Relaxed structures: In3NP2

Films of In3NP2 were cut with (010) or (100) faces. Each has the bulk's composition, and bare surfaces. Indices refer to the conventional cell of the ordered crystal (Imm2). The in-plane lattice was held at the bulk's, and all atoms relaxed.

In3NP2 (Imm2), relaxed in r2SCAN+D3(BJ)-ATM:
{"group": "Imm2", "cell": {"a": 3.941, "b": 11.921, "c": 5.537}, "sites": [["In", "2b", 0, 0.5, 0.0479], ["In", "4d", 0, 0.1484, 0.9734], ["N", "2a", 0, 0, 0.7471], ["P", "4d", 0, 0.3364, 0.7541]]}

The (010) surface of In3NP2 (Imm2), 11.9 Å film, relaxed in r2SCAN:
12
Lattice="5.5559 0.0001 0 -0.0001 3.9545 0 0 0 22.856" pbc="T T F"
P 1.334 0 6.217
In 2.601 1.977 7.036
In 5.374 0 8.301
N 4.238 1.977 8.434
P 1.454 0 10.322
In 3.056 1.977 10.295
P 4.232 1.977 12.534
In 0.278 0 12.561
N 1.46 0 14.422
In 2.596 1.977 14.555
In 5.379 0 15.82
P 4.112 1.977 16.639

The (010) surface of In3NP2 (Imm2), 11.9 Å film, relaxed in PBEsol:
12
Lattice="5.5366 0.0001 0 -0.0001 3.9352 0 0 0 22.856" pbc="T T F"
P 1.324 0 6.23
In 2.581 1.968 7.075
In 5.357 0 8.313
N 4.23 1.968 8.448
P 1.451 0 10.322
In 3.051 1.968 10.303
P 4.219 1.968 12.534
In 0.283 0 12.553
N 1.462 0 14.408
In 2.589 1.968 14.543
In 5.349 0 15.781
P 4.092 1.968 16.626

The (010) surface of In3NP2 (Imm2), 11.9 Å film, relaxed in r2SCAN+D3(BJ)-ATM:
12
Lattice="5.5374 0.0001 0 -0.0001 3.9405 0 0 0 22.856" pbc="T T F"
P 1.324 0 6.222
In 2.592 1.97 7.044
In 5.356 0 8.308
N 4.226 1.97 8.442
P 1.449 0 10.323
In 3.048 1.97 10.3
P 4.218 1.97 12.533
In 0.28 0 12.556
N 1.457 0 14.414
In 2.588 1.97 14.548
In 5.361 0 15.812
P 4.093 1.97 16.634

The (100) surface of In3NP2 (Imm2), 7.9 Å film, relaxed in r2SCAN:
24
Lattice="11.9548 0 0 0 5.5559 0 0 0 18.8964" pbc="T T F"
P 1.957 4.18 6.092
P 9.998 4.18 6.092
In 4.119 3.144 6.839
In 7.836 3.144 6.839
N 5.977 4.058 6.796
In 0 2.786 6.896
In 1.793 0.006 8.269
In 10.162 0.006 8.269
N 0 1.268 8.412
P 3.993 1.272 8.523
P 7.962 1.272 8.523
In 5.977 5.244 8.557
In 0 2.466 10.339
P 1.985 4.05 10.373
P 9.97 4.05 10.373
N 5.977 4.046 10.485
In 4.185 2.784 10.627
In 7.77 2.784 10.627
In 5.977 0.008 12.001
In 1.858 0.366 12.057
In 10.097 0.366 12.057
N 0 1.28 12.1
P 4.02 1.402 12.805
P 7.935 1.402 12.805

The (100) surface of In3NP2 (Imm2), 7.9 Å film, relaxed in PBEsol:
24
Lattice="11.9025 0 0 0 5.5366 0 0 0 18.8964" pbc="T T F"
P 1.946 4.171 6.098
P 9.957 4.171 6.098
N 5.951 4.056 6.78
In 0 2.788 6.928
In 4.097 3.135 6.865
In 7.806 3.135 6.865
In 1.783 5.535 8.275
In 10.12 5.535 8.275
N 0 1.259 8.424
P 3.973 1.261 8.532
P 7.93 1.261 8.532
In 5.951 5.22 8.555
In 0 2.452 10.341
P 1.978 4.029 10.365
P 9.924 4.029 10.365
N 5.951 4.028 10.473
In 4.168 2.767 10.621
In 7.734 2.767 10.621
In 5.951 0.019 11.968
In 1.854 0.367 12.032
In 10.048 0.367 12.032
N 0 1.288 12.116
P 4.005 1.402 12.799
P 7.897 1.402 12.799

The (100) surface of In3NP2 (Imm2), 7.9 Å film, relaxed in r2SCAN+D3(BJ)-ATM:
24
Lattice="11.9197 0 0 0 5.5374 0 0 0 18.8964" pbc="T T F"
P 1.951 4.168 6.091
P 9.968 4.168 6.091
In 4.106 3.131 6.843
In 7.814 3.131 6.843
N 5.96 4.049 6.793
In 0 2.777 6.898
In 1.788 0.005 8.268
In 10.131 0.005 8.268
N 0 1.264 8.414
P 3.981 1.267 8.529
P 7.939 1.267 8.529
In 5.96 5.224 8.56
In 0 2.455 10.337
P 1.979 4.036 10.368
P 9.941 4.036 10.368
N 5.96 4.033 10.483
In 4.172 2.773 10.628
In 7.748 2.773 10.628
In 5.96 0.008 11.999
In 1.854 0.363 12.054
In 10.066 0.363 12.054
N 0 1.28 12.104
P 4.008 1.4 12.806
P 7.911 1.4 12.806
